Relaxed structures: CuSiO3

In CuSiO3, one Cu atom in 6 was replaced by Ge or As. All runs used one cell of 30 atoms, in which the atoms and the lattice relaxed.

Ge substituting for Cu in CuSiO3 (Pmma), 1 in 6, spin-polarized, not the ground state, relaxed in r2SCAN+D3(BJ):
30
Lattice="-0.4738 2.8172 4.6413 -0.4889 -5.6551 4.6557 9.5829 0.0124 -0.9387" pbc="T T T"
Ge 9.19 0.034 -0.118
Si 2.519 -1.402 1.328
O 6.491 0 1.479
O 2.542 -2.815 2.186
O 2.569 0.006 2.199
Si 6.584 -1.421 2.32
Si 6.552 1.41 2.339
O 8.042 -1.415 3.028
O 8.005 -4.284 3.125
O 7.94 1.442 3.188
O 5.308 -4.25 3.327
O 5.339 -1.424 3.338
O 5.244 1.417 3.278
Cu 4.361 -2.831 4.195
Cu 4.334 -0.006 4.166
Cu -0.41 -2.849 4.522
Cu -0.426 0.013 4.523
O 3.334 -4.229 5.016
O 3.32 1.404 4.993
O 0.741 -1.411 5.056
O 3.431 -1.414 5.08
O 0.641 -4.287 5.178
O 0.622 1.465 5.172
Si 2.053 -4.237 5.987
Si 2.086 -1.41 5.965
O 6.045 -2.845 6.113
O 6.065 -0.024 6.111
O 2.076 -2.817 6.834
Si 6.103 -1.434 6.976
Cu 3.801 -2.83 8.792

Ge substituting for Cu in CuSiO3 (Pmma), 1 in 6, spin-polarized, not the ground state, relaxed in r2SCAN+rVV10:
30
Lattice="-0.4809 2.8204 4.6278 -0.4962 -5.6576 4.6399 9.585 0.0123 -0.9504" pbc="T T T"
Ge 9.194 0.032 -0.126
Si 2.521 -1.403 1.324
O 6.487 0.003 1.455
O 2.543 -2.818 2.182
O 2.571 0.005 2.197
Si 6.576 -1.42 2.297
Si 6.545 1.413 2.317
O 8.031 -1.414 3.013
O 7.998 -4.286 3.106
O 7.934 1.444 3.168
O 5.3 -4.251 3.303
O 5.325 -1.423 3.309
O 5.236 1.419 3.255
Cu 4.326 -0.004 4.144
Cu 4.352 -2.832 4.172
Cu -0.418 -2.85 4.51
Cu -0.435 0.015 4.51
O 3.329 -4.231 4.996
O 0.736 -1.412 5.034
O 3.318 1.405 4.977
O 3.427 -1.414 5.061
O 0.634 -4.289 5.16
O 0.618 1.467 5.152
Si 2.081 -1.411 5.946
Si 2.048 -4.239 5.968
O 6.034 -2.843 6.075
O 6.055 -0.021 6.073
O 2.071 -2.818 6.816
Si 6.09 -1.432 6.94
Cu 3.789 -2.83 8.758

Ge substituting for Cu in CuSiO3 (Pmma), 1 in 6, spin-polarized, not the ground state, relaxed in HSE06+D3(BJ):
30
Lattice="-0.4226 2.8133 4.6159 -0.4357 -5.6488 4.6313 9.4983 0.0105 -0.8354" pbc="T T T"
Ge 9.101 0.03 -0.061
Si 2.488 -1.402 1.381
O 6.47 -0.002 1.513
O 2.494 -2.813 2.242
O 2.514 0.006 2.251
Si 6.578 -1.421 2.352
Si 6.548 1.408 2.368
O 8.039 -1.414 3.042
O 8.001 -4.279 3.143
O 7.947 1.441 3.192
O 5.259 1.414 3.323
O 5.312 -4.245 3.356
O 5.345 -1.425 3.376
Cu 4.375 -2.829 4.237
Cu 4.351 -0.008 4.211
Cu -0.351 -2.846 4.48
Cu -0.366 0.011 4.48
O 3.367 -4.228 5.07
O 0.757 -1.412 5.088
O 3.436 -1.414 5.115
O 3.358 1.402 5.052
O 0.682 -4.277 5.175
O 0.667 1.454 5.167
Si 2.072 -4.233 6.014
Si 2.096 -1.412 5.996
O 6.087 -2.843 6.117
O 6.106 -0.025 6.115
O 2.083 -2.817 6.864
Si 6.151 -1.434 6.979
Cu 3.876 -2.828 8.813

As substituting for Cu in CuSiO3 (Pmma), 1 in 6, spin-polarized, not the ground state, relaxed in r2SCAN+D3(BJ):
30
Lattice="-0.2671 2.7967 4.7221 -0.3531 -5.6562 4.7629 9.1706 0.0879 -0.5744" pbc="T T T"
Si 2.347 -1.304 1.603
O 6.567 -0.003 1.742
O 2.402 -2.715 2.439
O 2.479 0.096 2.472
Si 6.405 -1.398 2.636
Si 6.533 1.423 2.562
O 4.912 -1.39 3.249
O 7.922 1.509 3.447
O 5.258 1.405 3.535
O 7.891 -4.346 3.575
O 5.229 -4.187 3.555
O 7.528 -1.385 3.779
Cu 4.091 0.031 4.274
Cu 4.179 -2.762 4.359
Cu 8.717 -2.748 4.424
Cu 8.585 0.062 4.551
O 3.068 -1.363 5.151
O 3.199 1.496 5.174
O 0.827 -4.253 5.398
O 3.522 -4.19 5.446
O 0.554 1.582 5.647
O 0.425 -1.412 5.962
Si 2.181 -4.182 6.324
Si 1.987 -1.358 6.343
O 6.226 -2.826 6.453
O 6.344 -0.023 6.511
O 2.228 -2.776 7.178
Si 6.261 -1.437 7.346
As -0.175 -2.941 8.917
Cu 4.032 -2.815 9.19

As substituting for Cu in CuSiO3 (Pmma), 1 in 6, spin-polarized, not the ground state, relaxed in rVV10:
30
Lattice="-0.2212 2.8506 4.7916 -0.3043 -5.7376 4.8159 9.2484 0.0846 -0.4864" pbc="T T T"
Cu 4.712 0.045 -0.224
Si 2.351 -1.332 1.664
O 6.68 0.006 1.825
O 2.4 -2.767 2.503
O 2.473 0.093 2.535
Si 6.522 -1.411 2.726
Si 6.645 1.452 2.654
O 5.005 -1.406 3.336
O 8.058 1.516 3.54
O 5.314 -4.246 3.628
O 5.361 1.435 3.646
O 8.013 -4.389 3.676
O 7.665 -1.4 3.882
Cu 4.174 0.034 4.385
Cu 4.269 -2.798 4.47
Cu 8.853 -2.791 4.557
Cu 8.699 0.072 4.707
O 3.108 -1.382 5.248
O 3.27 1.525 5.298
O 0.914 -4.292 5.465
O 3.65 -4.244 5.612
O 0.592 1.595 5.756
O 0.435 -1.431 6.086
Si 2.257 -4.241 6.44
Si 2.025 -1.372 6.462
O 6.396 -2.852 6.599
O 6.508 -0.001 6.657
O 2.262 -2.814 7.307
Si 6.418 -1.439 7.495
As -0.059 -2.969 9.024

As substituting for Cu in CuSiO3 (Pmma), 1 in 6, spin-polarized, not the ground state, relaxed in r2SCAN+rVV10:
30
Lattice="-0.2692 2.798 4.7083 -0.3591 -5.66 4.7495 9.1628 0.0923 -0.5798" pbc="T T T"
Si 2.342 -1.301 1.604
O 6.554 -0.002 1.719
O 2.398 -2.713 2.441
O 2.475 0.1 2.473
Si 6.521 1.426 2.539
Si 6.394 -1.397 2.616
O 4.901 -1.39 3.233
O 7.912 1.51 3.425
O 5.217 -4.188 3.535
O 5.247 1.408 3.517
O 7.881 -4.346 3.555
O 7.518 -1.385 3.758
Cu 4.173 -2.761 4.346
Cu 4.085 0.033 4.262
Cu 8.709 -2.746 4.401
Cu 8.57 0.066 4.535
O 3.061 -1.362 5.138
O 3.19 1.501 5.158
O 0.83 -4.251 5.377
O 3.527 -4.19 5.44
O 0.544 1.585 5.637
O 0.417 -1.414 5.954
Si 2.179 -4.181 6.31
Si 1.981 -1.357 6.332
O 6.209 -2.826 6.416
O 6.329 -0.021 6.475
O 2.226 -2.775 7.167
Si 6.247 -1.437 7.311
As -0.183 -2.948 8.885
Cu 4.021 -2.815 9.162
